Relaxed structures: GaAlNAs

One point defect at a time was put into GaAlNAs: N vacancy (next to 1 Al and 3 Ga); Ga vacancy (4-fold site). The perfect cell has 32 atoms. Its lattice was held, and the atoms relaxed.

GaAlNAs (P3m1), relaxed in PBEsol (VASP):
{"group": "P3m1", "cell": {"a": 3.564, "c": 11.796}, "sites": [["Al", "1a", 0, 0, 0.749], ["Al", "1c", "2/3", "1/3", 0.9483], ["As", "1a", 0, 0, 0.0426], ["As", "1c", "2/3", "1/3", 0.3381], ["Ga", "1a", 0, 0, 0.246], ["Ga", "1c", "2/3", "1/3", 0.548], ["N", "1a", 0, 0, 0.5897], ["N", "1c", "2/3", "1/3", 0.7884]]}

A neutral N vacancy (next to 1 Al and 3 Ga) in GaAlNAs (P3m1), 32-atom cell, relaxed in PBEsol (VASP):
{"group": "P3m1", "cell": {"a": 7.127, "c": 11.796}, "sites": [["Al", "1a", 0, 0, 0.2715], ["Al", "1b", "1/3", "2/3", 0.0523], ["Al", "3d", 0, 0.5, 0.2501], ["Al", "3d", 0.3281, 0.1641, 0.053], ["As", "1a", 0, 0, 0.9526], ["As", "1b", "1/3", "2/3", 0.6626], ["As", "3d", 0.3368, 0.1684, 0.6588], ["As", "3d", 0.5008, 0.0017, 0.9591], ["Ga", "1a", 0, 0, 0.7492], ["Ga", "1b", "1/3", "2/3", 0.452], ["Ga", "3d", 0.3451, 0.1725, 0.4479], ["Ga", "3d", 0.5004, 0.0008, 0.7549], ["N", "1b", "1/3", "2/3", 0.2122], ["N", "3d", 0.3344, 0.1672, 0.2125], ["N", "3d", 0.5001, 0.0002, 0.4095]]}

A neutral Ga vacancy (4-fold site) in GaAlNAs (P3m1), 32-atom cell, relaxed in PBEsol (VASP):
{"group": "P3m1", "cell": {"a": 7.127, "c": 11.796}, "sites": [["Al", "1a", 0, 0, 0.2527], ["Al", "1b", "1/3", "2/3", 0.0497], ["Al", "3d", 0.3153, 0.1577, 0.0516], ["Al", "3d", 0.5015, 0.0029, 0.2524], ["As", "1a", 0, 0, 0.9338], ["As", "1b", "1/3", "2/3", 0.6637], ["As", "3d", 0.2676, 0.1338, 0.6692], ["As", "3d", 0.5031, 0.0062, 0.9543], ["Ga", "1b", "1/3", "2/3", 0.454], ["Ga", "3d", 0.3322, 0.1661, 0.46], ["Ga", "3d", 0.5086, 0.0172, 0.7464], ["N", "1a", 0, 0, 0.4105], ["N", "1b", "1/3", "2/3", 0.2101], ["N", "3d", 0, 0.5, 0.4119], ["N", "3d", 0.3344, 0.1672, 0.2115]]}
